Relaxed structures: BrF3

In BrF3, every Br atom was replaced by Cl or I. Each began in the structure of BrF3, and the atoms and the lattice relaxed within its symmetry.

BrF3 (Cmc21), relaxed in LDA (GPAW) (doubtful: it relaxed to a cell whose proportions differ from the given one's by over 8%):
{"group": "Cmc2_1", "cell": {"a": 5.042, "b": 7.267, "c": 6.074}, "sites": [["Br", "4a", 0, 0.1613, 0.2376], ["F", "4a", 0, 0.0855, 0.9021], ["F", "4a", 0, 0.2611, 0.5074], ["F", "4a", 0, 0.3896, 0.1229]]}

BrF3 (Cmc21), relaxed in r2SCAN+rVV10 (VASP) (doubtful: it relaxed to a cell whose proportions differ from the given one's by over 8%):
{"group": "Cmc2_1", "cell": {"a": 5.116, "b": 7.306, "c": 6.259}, "sites": [["Br", "4a", 0, 0.159, 0.2406], ["F", "4a", 0, 0.0832, 0.9001], ["F", "4a", 0, 0.2577, 0.4994], ["F", "4a", 0, 0.3864, 0.1299]]}

ClF3 (Cmc21), relaxed in r2SCAN+rVV10 (VASP) (doubtful: it relaxed to a cell whose proportions differ from the given one's by over 8%):
{"group": "Cmc2_1", "cell": {"a": 5.018, "b": 6.85, "c": 6.375}, "sites": [["Cl", "4a", 0, 0.1619, 0.2542], ["F", "4a", 0, 0.0718, 0.8837], ["F", "4a", 0, 0.2584, 0.4848], ["F", "4a", 0, 0.3902, 0.1473]]}
